Relaxed structures: Ir3Rh

Films of Ir3Rh with (010) faces were cut to different thicknesses. Each has the bulk's composition, and bare surfaces. Indices refer to the conventional cell of the ordered crystal (C2/m). On the cubic axes of the simpler crystal in which Rh and Ir aren't told apart, (010) is of the type {110}. The in-plane lattice was held at the bulk's, and all atoms relaxed.

Ir3Rh (C2/m), relaxed in PBEsol:
{"group": "C2/m", "cell": {"a": 8.952, "b": 2.7, "c": 4.673, "beta": 99.98}, "sites": [["Ir", "2c", 0, 0, 0.5], ["Ir", "4i", 0.2485, 0.5, 0.7486], ["Rh", "2b", 0, 0.5, 0]]}

The (010) surface of Ir3Rh (C2/m), 4.1 Å film, relaxed in PBEsol:
12
Lattice="4.6726 0 0 -1.5508 8.8167 0 0 0 15.7001" pbc="T T F"
Rh 0 0 6.593
Ir 3.082 2.214 6.612
Ir 1.561 4.408 6.612
Ir 0.039 6.602 6.612
Ir 2.336 0 7.85
Ir 0.756 2.206 7.85
Rh -0.775 4.408 7.85
Ir 2.366 6.611 7.85
Rh 0 0 9.107
Ir 3.082 2.214 9.088
Ir 1.561 4.408 9.088
Ir 0.039 6.602 9.088

The (010) surface of Ir3Rh (C2/m), 5.4 Å film, relaxed in PBEsol:
16
Lattice="4.6726 0 0 -1.5508 8.8167 0 0 0 17.0502" pbc="T T F"
Rh 0 0 6.529
Ir 3.081 2.225 6.703
Ir 1.561 4.408 6.711
Ir 0.041 6.592 6.703
Ir 2.336 0 7.684
Ir 0.746 2.189 7.659
Ir 2.376 6.627 7.659
Rh -0.775 4.408 7.824
Rh 0 0 9.226
Ir 3.151 2.219 9.391
Ir 1.561 4.408 9.366
Ir -0.03 6.598 9.391
Ir 2.336 0 10.339
Ir 0.816 2.184 10.347
Ir 2.306 6.633 10.347
Rh -0.775 4.408 10.521

The (010) surface of Ir3Rh (C2/m), 6.8 Å film, relaxed in PBEsol:
20
Lattice="4.6726 0 0 -1.5508 8.8167 0 0 0 18.4002" pbc="T T F"
Rh 0 0 6.608
Ir 3.092 2.205 6.64
Ir 1.561 4.408 6.637
Ir 0.03 6.612 6.64
Ir 2.336 0 7.807
Ir 0.771 2.212 7.779
Rh -0.775 4.408 7.792
Ir 2.351 6.605 7.779
Rh 0 0 9.2
Ir 3.115 2.197 9.2
Ir 1.561 4.408 9.2
Ir 0.007 6.62 9.2
Ir 2.336 0 10.594
Ir 0.771 2.212 10.622
Rh -0.775 4.408 10.608
Ir 2.351 6.605 10.622
Rh 0 0 11.792
Ir 3.092 2.205 11.761
Ir 1.561 4.408 11.763
Ir 0.03 6.612 11.761

The (010) surface of Ir3Rh (C2/m), 8.1 Å film, relaxed in PBEsol:
24
Lattice="4.6726 0 0 -1.5508 8.8167 0 0 0 19.7503" pbc="T T F"
Rh 0 0 6.605
Ir 3.091 2.214 6.64
Ir 0.03 6.603 6.64
Ir 1.561 4.408 6.651
Ir 2.336 0 7.821
Ir 0.776 2.21 7.837
Ir 2.345 6.607 7.837
Rh -0.775 4.408 7.854
Rh 0 0 9.189
Ir 3.118 2.192 9.211
Ir 1.561 4.408 9.223
Ir 0.004 6.625 9.211
Ir 2.336 0 10.528
Ir 0.779 2.216 10.539
Ir 2.342 6.6 10.539
Rh -0.775 4.408 10.561
Rh 0 0 11.896
Ir 3.121 2.198 11.914
Ir 1.561 4.408 11.929
Ir 0.001 6.619 11.914
Ir 2.336 0 13.099
Ir 0.806 2.194 13.11
Rh -0.775 4.408 13.145
Ir 2.316 6.622 13.11
